Relaxed structures: AgCuAl2

Films of AgCuAl2 with (11-20) faces were cut to different thicknesses. Each has the bulk's composition, and bare surfaces. The in-plane lattice was held at the bulk's, and all atoms relaxed.

The (11-20) surface of AgCuAl2 (R3m), 4.3 Å film, relaxed in PBE (VASP):
12
Lattice="8.806 -0.0058 0 -0.9425 4.9088 0 0 0 15.8825" pbc="T T F"
Ag 1.95 1.558 6.497
Al 8.274 2.57 6.501
Al 5.836 3.516 6.519
Cu 3.619 4.593 6.733
Al 8.762 0.119 7.941
Al 6.313 1.098 7.941
Cu 4.113 2.197 7.941
Ag 1.374 3.978 7.941
Cu 3.619 4.593 9.149
Ag 1.95 1.558 9.385
Al 8.274 2.57 9.382
Al 5.836 3.516 9.363

The (11-20) surface of AgCuAl2 (R3m), 5.8 Å film, relaxed in PBE (VASP):
16
Lattice="8.806 -0.0058 0 -0.9425 4.9088 0 0 0 17.3237" pbc="T T F"
Ag 1.954 1.331 6.499
Al 8.304 2.548 6.548
Al 5.78 3.567 6.546
Cu 3.62 4.787 6.871
Al 8.787 0.057 7.856
Al 6.303 1.204 7.911
Cu 4.042 2.336 7.875
Ag 1.47 3.777 7.87
Al 5.832 3.658 9.413
Cu 3.571 4.79 9.449
Ag 1.941 1.323 9.454
Al 8.315 2.512 9.468
Cu 4.091 2.333 10.452
Al 8.775 0.094 10.776
Al 6.252 1.112 10.778
Ag 1.483 3.785 10.824

The (11-20) surface of AgCuAl2 (R3m), 7.2 Å film, relaxed in PBE (VASP):
20
Lattice="8.806 -0.0058 0 -0.9425 4.9088 0 0 0 18.7649" pbc="T T F"
Ag 2.002 1.318 6.466
Al -0.452 2.482 6.453
Al 5.731 3.613 6.507
Cu 3.59 4.816 6.839
Al 8.794 0.036 7.885
Al 6.298 1.204 7.931
Ag 1.462 3.748 7.859
Cu 4.043 2.381 7.963
Ag 2 1.3 9.382
Al -0.462 2.442 9.382
Al 5.763 3.683 9.382
Cu 3.528 4.869 9.382
Al 6.298 1.204 10.834
Cu 4.043 2.381 10.802
Al 8.794 0.036 10.88
Ag 1.462 3.748 10.906
Cu 3.59 4.816 11.926
Ag 2.002 1.318 12.299
Al -0.452 2.482 12.312
Al 5.731 3.613 12.258

The (11-20) surface of AgCuAl2 (R3m), 8.6 Å film, relaxed in PBE (VASP):
24
Lattice="8.806 -0.0058 0 -0.9425 4.9088 0 0 0 20.2062" pbc="T T F"
Ag 2.009 1.311 6.505
Al 8.323 2.449 6.549
Al 5.763 3.633 6.6
Cu 3.597 4.792 6.933
Al 8.796 0 7.833
Al 6.294 1.233 7.913
Ag 1.464 3.726 7.868
Cu 4.044 2.373 7.989
Ag 1.988 1.256 9.389
Al 8.329 2.436 9.415
Al 5.773 3.707 9.396
Cu 4.481 0.039 9.487
Cu 4.009 2.493 10.72
Al 6.244 1.252 10.81
Ag 1.517 3.711 10.817
Al 7.858 4.89 10.791
Cu 3.572 4.827 12.217
Ag 1.935 1.272 12.338
Al 5.823 3.688 12.294
Al 8.324 2.454 12.373
Cu 4.068 2.337 13.273
Al 6.235 1.178 13.606
Al 8.794 -0.005 13.657
Ag 1.538 3.765 13.701
